Relaxed structures: Cs2NaInBr6

In Cs2NaInBr6, every In atom was replaced by Sc, As or Sb. Each began in the structure of Cs2NaInBr6, and the atoms and the lattice relaxed within its symmetry.

Cs2NaInBr6 (Fm-3m), relaxed in HSE06 (VASP):
{"group": "Fm-3m", "cell": {"a": 11.259}, "sites": [["Br", "24e", 0, 0, 0.2616], ["Cs", "8c", 0.25, 0.25, 0.25], ["In", "4b", 0, 0, 0.5], ["Na", "4a", 0, 0, 0]]}

Cs2NaInBr6 (Fm-3m), relaxed in WC (GPAW):
{"group": "Fm-3m", "cell": {"a": 11.095}, "sites": [["Br", "24e", 0, 0, 0.2593], ["Cs", "8c", 0.25, 0.25, 0.25], ["In", "4b", 0, 0, 0.5], ["Na", "4a", 0, 0, 0]]}

Cs2NaInBr6 (Fm-3m), relaxed in MS-B86bl (VASP):
{"group": "Fm-3m", "cell": {"a": 11.537}, "sites": [["Br", "24e", 0, 0, 0.2643], ["Cs", "8c", 0.25, 0.25, 0.25], ["In", "4b", 0, 0, 0.5], ["Na", "4a", 0, 0, 0]]}

Cs2NaInBr6 (Fm-3m), relaxed in LDA (SIESTA):
{"group": "Fm-3m", "cell": {"a": 10.829}, "sites": [["Br", "24e", 0, 0, 0.2554], ["Cs", "8c", 0.25, 0.25, 0.25], ["In", "4b", 0, 0, 0.5], ["Na", "4a", 0, 0, 0]]}

Cs2NaScBr6 (Fm-3m), relaxed in HSE06 (VASP):
{"group": "Fm-3m", "cell": {"a": 11.188}, "sites": [["Br", "24e", 0, 0, 0.263], ["Cs", "8c", 0.25, 0.25, 0.25], ["Na", "4a", 0, 0, 0], ["Sc", "4b", 0, 0, 0.5]]}

Cs2NaScBr6 (Fm-3m), relaxed in MS-B86bl (VASP):
{"group": "Fm-3m", "cell": {"a": 11.462}, "sites": [["Br", "24e", 0, 0, 0.2655], ["Cs", "8c", 0.25, 0.25, 0.25], ["Na", "4a", 0, 0, 0], ["Sc", "4b", 0, 0, 0.5]]}

Cs2NaScBr6 (Fm-3m), relaxed in LDA (SIESTA):
{"group": "Fm-3m", "cell": {"a": 10.712}, "sites": [["Br", "24e", 0, 0, 0.2584], ["Cs", "8c", 0.25, 0.25, 0.25], ["Na", "4a", 0, 0, 0], ["Sc", "4b", 0, 0, 0.5]]}

Cs2NaAsBr6 (Fm-3m), relaxed in HSE06 (VASP):
{"group": "Fm-3m", "cell": {"a": 11.184}, "sites": [["As", "4b", 0, 0, 0.5], ["Br", "24e", 0, 0, 0.2637], ["Cs", "8c", 0.25, 0.25, 0.25], ["Na", "4a", 0, 0, 0]]}

Cs2NaAsBr6 (Fm-3m), relaxed in MS-B86bl (VASP):
{"group": "Fm-3m", "cell": {"a": 11.456}, "sites": [["As", "4b", 0, 0, 0.5], ["Br", "24e", 0, 0, 0.2662], ["Cs", "8c", 0.25, 0.25, 0.25], ["Na", "4a", 0, 0, 0]]}

Cs2NaAsBr6 (Fm-3m), relaxed in LDA (SIESTA):
{"group": "Fm-3m", "cell": {"a": 10.772}, "sites": [["As", "4b", 0, 0, 0.5], ["Br", "24e", 0, 0, 0.2567], ["Cs", "8c", 0.25, 0.25, 0.25], ["Na", "4a", 0, 0, 0]]}

Cs2NaSbBr6 (Fm-3m), relaxed in HSE06 (VASP):
{"group": "Fm-3m", "cell": {"a": 11.446}, "sites": [["Br", "24e", 0, 0, 0.2563], ["Cs", "8c", 0.25, 0.25, 0.25], ["Na", "4a", 0, 0, 0], ["Sb", "4b", 0, 0, 0.5]]}

Cs2NaSbBr6 (Fm-3m), relaxed in WC (GPAW):
{"group": "Fm-3m", "cell": {"a": 11.295}, "sites": [["Br", "24e", 0, 0, 0.2541], ["Cs", "8c", 0.25, 0.25, 0.25], ["Na", "4a", 0, 0, 0], ["Sb", "4b", 0, 0, 0.5]]}

Cs2NaSbBr6 (Fm-3m), relaxed in MS-B86bl (VASP):
{"group": "Fm-3m", "cell": {"a": 11.732}, "sites": [["Br", "24e", 0, 0, 0.2591], ["Cs", "8c", 0.25, 0.25, 0.25], ["Na", "4a", 0, 0, 0], ["Sb", "4b", 0, 0, 0.5]]}

Cs2NaSbBr6 (Fm-3m), relaxed in LDA (SIESTA):
{"group": "Fm-3m", "cell": {"a": 11.023}, "sites": [["Br", "24e", 0, 0, 0.2496], ["Cs", "8c", 0.25, 0.25, 0.25], ["Na", "4a", 0, 0, 0], ["Sb", "4b", 0, 0, 0.5]]}

Cs2NaAsBr6 (Fm-3m), held on the lattice of Cs2NaInBr6, relaxed in HSE06 (VASP):
{"group": "Fm-3m", "cell": {"a": 11.26}, "sites": [["As", "4b", 0, 0, 0.5], ["Br", "24e", 0, 0, 0.2647], ["Cs", "8c", 0.25, 0.25, 0.25], ["Na", "4a", 0, 0, 0]]}

Cs2NaAsBr6 (Fm-3m), held on the lattice of Cs2NaInBr6, relaxed in PBEsol (VASP):
{"group": "Fm-3m", "cell": {"a": 11.078}, "sites": [["As", "4b", 0, 0, 0.5], ["Br", "24e", 0, 0, 0.262], ["Cs", "8c", 0.25, 0.25, 0.25], ["Na", "4a", 0, 0, 0]]}

Cs2NaAsBr6 (Fm-3m), held on the lattice of Cs2NaInBr6, relaxed in r2SCAN (VASP):
{"group": "Fm-3m", "cell": {"a": 11.164}, "sites": [["As", "4b", 0, 0, 0.5], ["Br", "24e", 0, 0, 0.2618], ["Cs", "8c", 0.25, 0.25, 0.25], ["Na", "4a", 0, 0, 0]]}

Cs2NaAsBr6 (Fm-3m), held on the lattice of Cs2NaInBr6, relaxed in MS-B86bl (VASP):
{"group": "Fm-3m", "cell": {"a": 11.54}, "sites": [["As", "4b", 0, 0, 0.5], ["Br", "24e", 0, 0, 0.2673], ["Cs", "8c", 0.25, 0.25, 0.25], ["Na", "4a", 0, 0, 0]]}

Cs2NaAsBr6 (Fm-3m), held on the lattice of Cs2NaInBr6, relaxed in LDA (SIESTA):
{"group": "Fm-3m", "cell": {"a": 10.829}, "sites": [["As", "4b", 0, 0, 0.5], ["Br", "24e", 0, 0, 0.2574], ["Cs", "8c", 0.25, 0.25, 0.25], ["Na", "4a", 0, 0, 0]]}
